Pb2Si (Imma)

This crystal was modelled from Ge2Si (Imma; itself made from Ge by substitution) by replacing Ge by Pb.

Structure relaxed by r2SCAN in the program VASP. Relaxed separately: PBEsol (Quantum ESPRESSO) and the machine-learned potential MACE-MPA-0.

Computing times, on virtual CPUs of a shared Intel Xeon server
Method | k-points | One run
r2SCAN (VASP) | 10×10×10 | not given
r2SCAN (GPAW) | 10×10×10 | 26 min on 8 CPUs
PBEsol (Quantum ESPRESSO) | 10×10×10 | not given
LAK (VASP) | 10×10×10 | not given
HSE06 (VASP) | 5×5×5 | not given
MACE-MPA-0 | n/a | under 1 s on 1 CPU
One run is the wall time to compute the 6-atom cell from scratch, at fixed geometry with those k-points, plus any analysis of its bands, orbitals and charges, which differs between methods.

The cell's proportions changed by 37% as it relaxed. A machine-learned potential finds that this structure, once disturbed, distorts and gains at least 45 meV per atom. The density of states is a broadened average over interpolated bands, and can be 20% or more from the value at the Fermi level itself.

Formation energy (eV/atom): r2SCAN gives 0.285, PBEsol gives 0.339, MACE-MPA-0 gives 0.285
Volume per atom (Å³): r2SCAN gives 32.71, PBEsol gives 31.89, MACE-MPA-0 gives 32.83
Density of states at E_F (states/eV per atom): r2SCAN gives 0.48, PBEsol gives 0.50
Highest phonon at Γ (cm⁻¹): PBEsol gives 486, MACE-MPA-0 gives 441

It has no band gap in r2SCAN, and the states at the Fermi level are mainly Pb p and Pb s. r2SCAN-L in the program VASP has no result, as it failed a test of convergence.

At 0 K, PBEsol finds a vibration that is very soft or unstable. In r2SCAN it is unstable against its elements.

The crystal is orthorhombic, Imma (No. 74), with a = 3.754 Å, b = 14.481 Å, c = 7.220 Å. Its sites are Si 4e (0, 3/4, 0.158); Pb 8h (0, 0.1007, 0.075).